Relaxed structures: BaSrHf2O6

In BaSrHf2O6, a fraction x of the Ba atoms was replaced by Pb. Every composition used one cell of 20 atoms with 2 of these sites, and the atoms and the lattice relaxed.

BaSrHf2O6 (P4/mmm), relaxed in PBE (Quantum ESPRESSO):
{"group": "P4/mmm", "cell": {"a": 4.179, "c": 8.358}, "sites": [["Ba", "1c", 0.5, 0.5, 0], ["Hf", "2g", 0, 0, 0.2534], ["O", "1a", 0, 0, 0], ["O", "1b", 0, 0, 0.5], ["O", "4i", 0, 0.5, 0.2565], ["Sr", "1d", 0.5, 0.5, 0.5]]}

PbSrHf2O6 (P4/mmm), relaxed in PBE (Quantum ESPRESSO):
{"group": "P4/mmm", "cell": {"a": 4.156, "c": 8.315}, "sites": [["Hf", "2g", 0, 0, 0.251], ["O", "1a", 0, 0, 0], ["O", "1b", 0, 0, 0.5], ["O", "4i", 0, 0.5, 0.2557], ["Pb", "1c", 0.5, 0.5, 0], ["Sr", "1d", 0.5, 0.5, 0.5]]}
